Relaxed structures: Cd2Zn5Te7

In Cd2Zn5Te7, one Zn atom in 10 (site 2 of 5) was replaced by Al, Cu or Hg. All runs used one cell of 28 atoms, in which the atoms and the lattice relaxed.

Cd2Zn5Te7 (P1), relaxed in r2SCAN:
28
Lattice="-7.3181 2.2009 0.0061 -0.0007 8.8015 -0.0002 1.3418 -4.4006 -13.1892" pbc="T T T"
Te -1.344 0 -12.648
Te -1.345 4.401 -12.648
Zn -4.004 0.001 -12.373
Zn -4.004 4.402 -12.373
Te -4.688 2.202 -11.045
Te -4.688 6.602 -11.045
Zn 0.06 0 -10.385
Zn 0.059 4.401 -10.385
Te -0.487 -2.2 -8.981
Te -0.487 2.201 -8.981
Cd -3.282 2.201 -8.605
Cd -3.282 6.602 -8.605
Te -4.035 0 -7.043
Te -4.036 4.401 -7.043
Zn -6.622 0.001 -6.588
Zn -6.623 4.402 -6.588
Te 0.114 0 -5.202
Te 0.113 4.401 -5.202
Cd -2.64 -0.001 -4.605
Cd -2.64 4.4 -4.605
Te -3.419 2.2 -3.048
Te -3.42 6.601 -3.048
Zn -6.057 2.201 -2.795
Zn -6.057 6.602 -2.795
Te -6.742 4.402 -1.448
Te -6.742 8.803 -1.448
Zn -2.014 2.2 -0.809
Zn -2.014 6.601 -0.809

Cd2Zn5Te7 (P1), relaxed in PBEsol:
28
Lattice="-7.2536 2.1836 0.0047 -0.0013 8.7301 -0.0005 1.3281 -4.3645 -13.0697" pbc="T T T"
Te -1.333 0 -12.536
Te -1.333 4.366 -12.536
Zn -3.967 0.002 -12.259
Zn -3.968 4.367 -12.26
Te -4.648 2.185 -10.943
Te -4.648 6.55 -10.943
Zn 0.055 0 -10.289
Zn 0.055 4.365 -10.289
Te -0.488 -2.182 -8.9
Te -0.489 2.183 -8.9
Cd -3.256 2.184 -8.526
Cd -3.257 6.549 -8.526
Te -4.002 0.001 -6.98
Te -4.003 4.366 -6.981
Zn -6.571 0.002 -6.529
Zn -6.572 4.367 -6.53
Te 0.109 0.001 -5.155
Te 0.109 4.366 -5.156
Cd -2.618 -0.001 -4.566
Cd -2.619 4.364 -4.566
Te -3.386 2.182 -3.025
Te -3.387 6.547 -3.025
Zn -6.003 2.184 -2.772
Zn -6.003 6.549 -2.772
Te -6.679 4.367 -1.436
Te -6.68 8.732 -1.437
Zn -1.992 2.182 -0.803
Zn -1.992 6.547 -0.803

Al substituting for Zn (site 2 of 5) in Cd2Zn5Te7 (P1), 1 in 10, relaxed in r2SCAN:
28
Lattice="-7.3338 2.2196 -0.0131 0.0035 8.8905 -0.0168 1.3158 -4.4194 -13.1948" pbc="T T T"
Te -1.37 0.024 -12.673
Te -1.362 4.475 -12.674
Zn -4.033 0.021 -12.406
Zn -4.026 4.47 -12.411
Te -4.708 2.248 -11.094
Te -4.702 6.695 -11.091
Zn 0.06 0.05 -10.425
Zn 0.063 4.44 -10.42
Te -0.492 -2.189 -8.994
Te -0.498 2.242 -9.008
Cd -3.302 2.255 -8.663
Cd -3.321 6.657 -8.644
Te -4.08 0.024 -7.074
Te -4.042 4.45 -7.075
Zn -6.635 4.455 -6.648
Al 0.648 6.68 -6.561
Te 0.082 0.064 -5.208
Te 0.104 4.41 -5.205
Cd -2.699 -0.005 -4.59
Cd -2.68 4.44 -4.615
Te -3.436 2.227 -3.06
Te -3.426 6.662 -3.065
Zn -6.072 2.22 -2.788
Zn -6.063 6.666 -2.787
Te -6.759 4.445 -1.471
Te -6.755 8.893 -1.478
Zn -2.02 2.22 -0.812
Zn -2.016 6.666 -0.814

Al substituting for Zn (site 2 of 5) in Cd2Zn5Te7 (P1), 1 in 10, relaxed in PBEsol:
28
Lattice="-7.2711 2.2011 -0.0106 0.0031 8.8146 -0.0166 1.309 -4.3819 -13.083" pbc="T T T"
Te -1.352 0.023 -12.567
Te -1.344 4.437 -12.567
Zn -3.99 0.021 -12.298
Zn -3.984 4.433 -12.301
Te -4.665 2.229 -10.999
Te -4.658 6.638 -10.994
Zn 0.061 0.048 -10.334
Zn 0.064 4.403 -10.327
Te -0.496 -2.171 -8.928
Te -0.501 2.222 -8.935
Cd -3.278 2.238 -8.588
Cd -3.293 6.6 -8.568
Te -4.03 0.025 -7.016
Te -4.004 4.413 -7.013
Zn -6.578 4.418 -6.6
Al 0.642 6.622 -6.505
Te 0.076 0.073 -5.156
Te 0.098 4.363 -5.154
Cd -2.658 4.403 -4.573
Cd -2.678 -0.006 -4.55
Te -3.403 2.209 -3.034
Te -3.392 6.605 -3.038
Zn -6.018 2.201 -2.762
Zn -6.007 6.611 -2.76
Te -6.697 4.408 -1.457
Te -6.694 8.818 -1.462
Zn -1.997 2.2 -0.804
Zn -1.993 6.61 -0.803

Cu substituting for Zn (site 2 of 5) in Cd2Zn5Te7 (P1), 1 in 10, relaxed in r2SCAN:
28
Lattice="-7.2874 2.1838 0.0218 0.0006 8.7373 -0.0011 1.3644 -4.3669 -13.2009" pbc="T T T"
Te -1.314 0.002 -12.653
Te -1.308 4.371 -12.651
Zn -3.965 0 -12.37
Zn -3.962 4.374 -12.373
Te -4.647 2.188 -11.033
Te -4.643 6.554 -11.024
Zn 0.071 -0.023 -10.376
Zn 0.068 4.401 -10.37
Te -0.457 2.187 -8.976
Te -0.42 -2.178 -8.924
Cd -3.243 2.16 -8.589
Cd -3.209 6.583 -8.594
Te -4.078 -0.004 -7.029
Te -4.001 4.375 -7.035
Cu -6.593 0.001 -6.568
Zn -6.589 4.369 -6.544
Te 0.139 -0.053 -5.244
Te 0.151 4.416 -5.234
Cd -2.608 0.001 -4.647
Cd -2.581 4.363 -4.61
Te -3.407 2.176 -3.057
Te -3.394 6.556 -3.056
Zn -6.055 2.188 -2.819
Zn -6.038 6.545 -2.816
Te -6.714 4.366 -1.436
Te -6.706 8.735 -1.44
Zn -2.012 2.185 -0.816
Zn -2.002 6.553 -0.815

Cu substituting for Zn (site 2 of 5) in Cd2Zn5Te7 (P1), 1 in 10, relaxed in PBEsol:
28
Lattice="-7.2224 2.164 0.0227 0.0003 8.6568 -0.0008 1.3543 -4.3271 -13.0846" pbc="T T T"
Te -1.299 0.001 -12.541
Te -1.293 4.33 -12.539
Zn -3.927 0 -12.259
Zn -3.923 4.334 -12.261
Te -4.605 2.168 -10.929
Te -4.602 6.494 -10.922
Zn 0.068 -0.025 -10.281
Zn 0.064 4.362 -10.274
Te -0.454 2.166 -8.893
Te -0.414 -2.158 -8.832
Cd -3.212 2.139 -8.508
Cd -3.177 6.524 -8.517
Te -4.048 -0.006 -6.965
Te -3.967 4.336 -6.974
Zn -6.537 4.329 -6.479
Cu -6.534 8.655 -6.509
Te 0.138 -0.061 -5.204
Te 0.147 4.384 -5.194
Cd -2.58 0.001 -4.612
Cd -2.558 4.322 -4.573
Te -3.374 2.154 -3.035
Te -3.361 6.496 -3.033
Zn -6.001 2.168 -2.798
Zn -5.984 6.485 -2.795
Te -6.651 4.327 -1.425
Te -6.643 8.655 -1.428
Zn -1.99 2.165 -0.81
Zn -1.98 6.493 -0.808

Hg substituting for Zn (site 2 of 5) in Cd2Zn5Te7 (P1), 1 in 10, relaxed in r2SCAN:
28
Lattice="-7.3453 2.2125 0.0068 0.0002 8.8507 0.0002 1.3475 -4.4257 -13.2757" pbc="T T T"
Te -1.354 0.017 -12.752
Te -1.356 4.408 -12.768
Zn -4.018 4.416 -12.463
Zn -4.011 0.008 -12.419
Te -4.694 2.224 -11.105
Te -4.698 6.627 -11.134
Zn 0.063 0.028 -10.494
Zn 0.07 4.397 -10.516
Te -0.524 -2.223 -9.198
Te -0.461 2.223 -9.054
Cd -3.261 2.241 -8.673
Cd -3.295 6.607 -8.69
Te -3.887 -0.003 -7.122
Te -4.05 4.425 -7.091
Hg -6.662 0.002 -6.633
Zn -6.642 4.427 -6.636
Te 0.07 4.319 -5.15
Te 0.102 0.108 -5.136
Cd -2.661 0.019 -4.598
Cd -2.696 4.403 -4.624
Te -3.445 6.635 -3.087
Te -3.455 2.214 -3.035
Zn -6.081 6.618 -2.771
Zn -6.083 2.233 -2.744
Te -6.774 8.844 -1.453
Te -6.77 4.433 -1.396
Zn -2.033 6.633 -0.85
Zn -2.03 2.217 -0.802

Hg substituting for Zn (site 2 of 5) in Cd2Zn5Te7 (P1), 1 in 10, relaxed in PBEsol:
28
Lattice="-7.2825 2.1948 0.0053 -0.0006 8.7774 -0.0002 1.3339 -4.3885 -13.1511" pbc="T T T"
Te -1.346 4.372 -12.651
Te -1.343 0.017 -12.634
Zn -3.976 0.009 -12.3
Zn -3.984 4.381 -12.345
Te -4.656 2.207 -10.999
Te -4.66 6.573 -11.028
Zn 0.057 0.028 -10.393
Zn 0.064 4.361 -10.415
Te -0.525 -2.204 -9.108
Te -0.464 2.205 -8.969
Cd -3.237 2.225 -8.591
Cd -3.27 6.552 -8.607
Te -3.855 -0.002 -7.057
Te -4.019 4.389 -7.025
Hg -6.603 0.002 -6.572
Zn -6.594 4.391 -6.576
Te 0.098 0.105 -5.09
Te 0.065 4.286 -5.104
Cd -2.638 0.02 -4.557
Cd -2.675 4.367 -4.584
Te -3.414 6.58 -3.064
Te -3.423 2.196 -3.011
Zn -6.031 2.215 -2.721
Zn -6.029 6.564 -2.748
Te -6.71 4.398 -1.385
Te -6.715 8.771 -1.442
Zn -2.009 2.198 -0.795
Zn -2.013 6.578 -0.844
